Crystal record: YMn2Ga2 (P4/nmm)

YMn2Ga2 was built from YCu2Ga2 (P4/nmm) by replacing Cu by Mn.

Method
Structure relaxed by PBEsol in the program VASP. Also run on that structure: r2SCAN (VASP). Relaxed separately: the machine-learned potential SevenNet-0.

Computing times, on virtual CPUs of a shared Intel Xeon server
Method | k-points | One run
PBEsol (VASP) | 8×8×3 | 2.2 min on 8 CPUs
r2SCAN (VASP) | 8×8×3 | 22 min on 8 CPUs
SevenNet-0 | n/a | under 1 s on 1 CPU
One run is the wall time to compute the 10-atom cell from scratch, at fixed geometry with those k-points, plus any analysis of its bands, orbitals and charges, which differs between methods.

The formation energy's elemental references include antiferromagnetic fcc Mn. Bulk YMn2Ga2 was computed with parallel spins. At its relaxed geometry under PBEsol, one antiparallel start ends within 15 meV per magnetic atom, so the true order is left open.

Structure
{"space_group": "P4/nmm (No. 129, origin choice 1)", "abc_angstrom": [3.992, 3.992, 10.793], "angles": [90, 90, 90], "sites": [["Mn", "2a", 0, 0, 0], ["Mn", "2c", 0, 0.5, 0.3631], ["Ga", "2b", 0, 0, 0.5], ["Ga", "2c", 0, 0.5, 0.138], ["Y", "2c", 0.5, 0, 0.2577]]}

Stability
At 0 K, SevenNet-0 finds no imaginary vibration in a supercell of 40 atoms.

Properties
Property | Method and value
Formation energy (eV/atom) | PBEsol gives −0.168, SevenNet-0 gives −0.191
Spin moment per atom (μB) | PBEsol gives 1.15, r2SCAN gives 1.44
Volume per atom (Å³) | PBEsol gives 17.20, SevenNet-0 gives 17.86
Bulk modulus (GPa) | SevenNet-0 gives 48

It has no band gap in PBEsol, and the states at the Fermi level are mainly Mn d. OFR2 in the program VASP has no result, as it failed a test of convergence. r2SCAN-L in the program VASP has no result, as it failed a test of convergence.